Monoclinic Co3Pd3HfGe4 from first principles

This crystal was modelled from Ni6HfGe4 (P-6m2) by replacing Ni by Co, then replacing 50% of the Co by Pd in an ordered pattern.

We optimised the atoms and lattice with plane-wave r2SCAN in our DFT code, keeping the symmetry. For comparison we relaxed it with the hybrid HSE06 (our DFT code), PBEsol (our DFT code) and the machine-learned potential PET-OMat-S.

Computing times, on virtual CPUs of a shared AMD EPYC server
Method | k-points | One run
r2SCAN (our DFT code) | 5×5×8 | 4.1 min on 1 CPU
r2SCAN (VASP) | 5×5×8 | not given
PBEsol (our DFT code) | 5×5×8 | 3.7 min on 1 CPU
rMS-RPBEl (VASP) | 5×5×8 | not given
r2SCAN (our DFT code, second run) | 5×5×8 | 2 min on 1 CPU
HSE06 (our DFT code) | 5×5×8 | 2.7 min on 8 CPUs
HISS (our DFT code) | 5×5×8 | 2.3 min on 8 CPUs
PET-OMat-S | n/a | under 1 s on 1 CPU
One run is the wall time to compute the 11-atom cell from scratch, at fixed geometry with those k-points, plus any analysis of its bands, orbitals and charges, which differs between methods.

The properties listed below are for a state with no moment on Co. HSE06 tends to make a metal's bands too wide and its moments too large, so a GGA is often nearer to measurement. The density of states is a broadened average over interpolated bands, and can be 20% or more from the value at the Fermi level itself.

Property | r2SCAN | HSE06 | PBEsol | PET-OMat-S
Formation energy (eV/atom) | −0.292 | −0.281 | −0.434 | −0.387
Volume per atom (Å³) | 14.35 | 14.22 | 14.13 | 14.72
Bulk modulus (GPa) | n/a | n/a | n/a | 154
Density of states within 0.4 eV of E_F (states/eV per atom) | 0.55 | 0.36 | 0.59 | n/a

It has no band gap in r2SCAN. It has none in HSE06 or HISS either.

At 0 K, PET-OMat-S finds no imaginary vibration in a supercell of 22 atoms. Its r2SCAN energy of mixing from Co6HfGe4 and Pd6HfGe4 in the P-6m2 structure is +51 meV/atom.

The crystal is monoclinic (Pm). Its primitive cell in POSCAR format:
Co3Pd3HfGe4
1.0
7.0485 -0.0242 0
-3.5453 6.1667 0
0 0 3.64
Pd Co Ge Hf
3 3 4 1
Direct
0.5317 0.46 0
0.9319 0.4576 0
0.199 0.8009 0.5
0.5393 0.0589 0
0.5922 0.7971 0.5
0.1854 0.3667 0.5
0.3448 0.6673 0
0.7923 0.1726 0.5
0.3904 0.1869 0.5
0.812 0.65 0.5
0.0142 0.0485 0